Relaxed structures: AlF3

In AlF3, a fraction x of the Al atoms was replaced by Sc. Every composition used one cell of 8 atoms with 2 of these sites, and the atoms and the lattice relaxed.

AlF3 (R-3c), relaxed in r2SCAN (GPAW):
{"group": "R-3c", "cell": {"a": 4.871, "c": 12.565}, "sites": [["Al", "6b", 0, 0, 0], ["F", "18e", 0, 0.407, 0.25]]}

AlF3 (R-3c), relaxed in OFR2 (VASP):
{"group": "R-3c", "cell": {"a": 4.838, "c": 12.508}, "sites": [["Al", "6b", 0, 0, 0], ["F", "18e", 0, 0.4028, 0.25]]}

ScAlF6 (R-3), relaxed in PBEsol (VASP):
{"group": "R-3", "cell": {"a": 5.398, "c": 13.223}, "sites": [["Al", "3a", 0, 0, 0], ["F", "18f", 0.0174, 0.5033, 0.7457], ["Sc", "3b", 0, 0, 0.5]]}

ScAlF6 (R-3), relaxed in r2SCAN (GPAW):
{"group": "R-3", "cell": {"a": 5.18, "c": 13.308}, "sites": [["Al", "3a", 0, 0, 0], ["F", "18f", 0.0191, 0.5956, 0.7455], ["Sc", "3b", 0, 0, 0.5]]}

ScAlF6 (R-3), relaxed in OFR2 (VASP):
{"group": "R-3", "cell": {"a": 5.139, "c": 13.254}, "sites": [["Al", "3a", 0, 0, 0], ["F", "18f", 0.0195, 0.6022, 0.7455], ["Sc", "3b", 0, 0, 0.5]]}

ScF3 (R-3c), relaxed in r2SCAN (GPAW):
{"group": "R-3c", "cell": {"a": 5.684, "c": 13.983}, "sites": [["F", "18e", 0, 0.4806, 0.25], ["Sc", "6b", 0, 0, 0]]}

ScF3 (R-3c), relaxed in OFR2 (VASP):
{"group": "R-3c", "cell": {"a": 5.48, "c": 13.973}, "sites": [["F", "18e", 0, 0.419, 0.25], ["Sc", "6b", 0, 0, 0]]}
